Relaxed structures: MoSSe

Biaxial strain was applied to a sheet of MoSSe in its plane. Positive strain is tensile. Only the atoms relaxed in the strained cells.

A sheet of MoSSe, relaxed in PBEsol (GPAW):
12
Lattice="11.0737 0 0 0 3.2024 0 0 0 16.4972" pbc="T T F"
Se 6.464 1.601 6.496
S 3.648 0 6.743
S 9.271 0 6.728
S 0.918 1.601 6.777
Mo 5.536 0 8.209
Mo 8.306 1.601 8.222
Mo 11.073 0 8.301
Mo 2.769 1.601 8.289
S 6.456 1.601 9.72
Se 3.741 0 9.968
Se 9.178 0 9.953
Se 0.926 1.601 10.002

A sheet of MoSSe, -1% biaxial strain in its plane, relaxed in PBEsol (GPAW):
12
Lattice="10.963 0 0 0 3.1704 0 0 0 16.4972" pbc="T T F"
Se 6.4 1.585 6.484
S 3.609 0 6.732
S 9.181 0 6.716
S 0.909 1.585 6.767
Mo 5.481 0 8.208
Mo 8.224 1.585 8.221
Mo 10.962 0 8.302
Mo 2.741 1.585 8.29
S 6.392 1.585 9.73
Se 3.706 0 9.98
Se 9.084 0 9.965
Se 0.917 1.585 10.015

A sheet of MoSSe, +1% biaxial strain in its plane, relaxed in PBEsol (GPAW):
12
Lattice="11.1845 0 0 0 3.2345 0 0 0 16.4972" pbc="T T F"
Se 6.528 1.617 6.509
S 9.362 0 6.74
S 3.687 0 6.754
S 0.928 1.617 6.786
Mo 5.592 0 8.21
Mo 8.389 1.617 8.224
Mo 11.183 0 8.3
Mo 2.797 1.617 8.288
S 6.521 1.617 9.71
Se 9.272 0 9.943
Se 3.776 0 9.957
Se 0.936 1.617 9.989

A sheet of MoSSe, +2% biaxial strain in its plane, relaxed in PBEsol (GPAW):
12
Lattice="11.2952 0 0 0 3.2665 0 0 0 16.4972" pbc="T T F"
Se 6.592 1.633 6.521
S 3.726 0 6.764
S 9.452 0 6.751
S 0.937 1.633 6.795
Mo 5.647 0 8.212
Mo 8.472 1.633 8.226
Mo 11.294 0 8.298
Mo 2.824 1.633 8.287
S 6.586 1.633 9.701
Se 3.811 0 9.946
Se 9.366 0 9.932
Se 0.945 1.633 9.976
